Computed properties of TaWAl (P-6m2)

This crystal was derived from TiWAl (P-6m2; itself made from Ti by substitution) by replacing Ti by Ta.

Method
PBEsol: plane-wave DFT (GPAW), gave the structure
MACE-MPA-0: machine-learned potential, relaxed for itself
r2SCAN: meta-GGA DFT (our DFT code), relaxed for itself

Computing times, on virtual CPUs of a shared Intel Xeon (Granite Rapids) server
Method | k-points | One run
PBEsol (GPAW) | 10×10×14 | 82 s on 1 CPU
r2SCAN (our DFT code) | 10×10×14 | not given
MACE-MPA-0 | n/a | under 1 s on 1 CPU
One run is the wall time to compute the 3-atom cell from scratch, at fixed geometry with those k-points, plus any analysis of its bands, orbitals and charges, which differs between methods.

A machine-learned potential finds that this structure, once disturbed, distorts and gains at least 244 meV per atom. The density of states is a broadened average over interpolated bands, and can be 20% or more from the value at the Fermi level itself. The Fermi velocity is from interpolated bands, which at times puts it 10 to 20% too low.

Properties
Property | PBEsol | MACE-MPA-0 | r2SCAN
Formation energy (eV/atom) | 0.222 | 0.112 | 0.186
Volume per atom (Å³) | 16.56 | 16.21 | 16.76
Density of states at E_F (states/eV per atom) | 0.62 | n/a | 0.54
Highest phonon at Γ (cm⁻¹) | n/a | 190 | 250
Mean Fermi velocity (10⁵ m/s) | 4.9 | n/a | 5.0

It has no band gap in PBEsol, and the states at the Fermi level are mainly W d and Ta d.

Stability
At 0 K, PBEsol in our DFT code finds it unstable against strain. In PBEsol it is unstable against its elements.

Structure
The crystal is hexagonal (P-6m2). Its primitive cell in POSCAR format:
TaWAl
1.0
4.6069 0 0
-2.3035 3.9897 0
0 0 2.7022
Al Ta W
1 1 1
Direct
0 0 0
0.3333 0.6667 0.5
0.6667 0.3333 0.5